Relaxed structures: Sc2O2Se

Hydrostatic pressure was applied to Sc2O2Se. The atoms and the lattice relaxed at each pressure.

Sc2O2Se (I4/mmm), unstable to distortion according to a learned potential, relaxed in PBEsol (VASP):
{"group": "I4/mmm", "cell": {"a": 3.589, "c": 11.235}, "sites": [["O", "4d", 0, 0.5, 0.25], ["Sc", "4e", 0, 0, 0.3405], ["Se", "2a", 0, 0, 0]]}

Sc2O2Se (I4/mmm), at 3 GPa, relaxed in PBEsol (VASP):
{"group": "I4/mmm", "cell": {"a": 3.562, "c": 11.103}, "sites": [["O", "4d", 0, 0.5, 0.25], ["Sc", "4e", 0, 0, 0.3419], ["Se", "2a", 0, 0, 0]]}

Sc2O2Se (I4/mmm), at 6 GPa, relaxed in PBEsol (VASP):
{"group": "I4/mmm", "cell": {"a": 3.537, "c": 10.987}, "sites": [["O", "4d", 0, 0.5, 0.25], ["Sc", "4e", 0, 0, 0.3431], ["Se", "2a", 0, 0, 0]]}

Sc2O2Se (I4/mmm), at 9 GPa, relaxed in PBEsol (VASP):
{"group": "I4/mmm", "cell": {"a": 3.514, "c": 10.882}, "sites": [["O", "4d", 0, 0.5, 0.25], ["Sc", "4e", 0, 0, 0.3442], ["Se", "2a", 0, 0, 0]]}
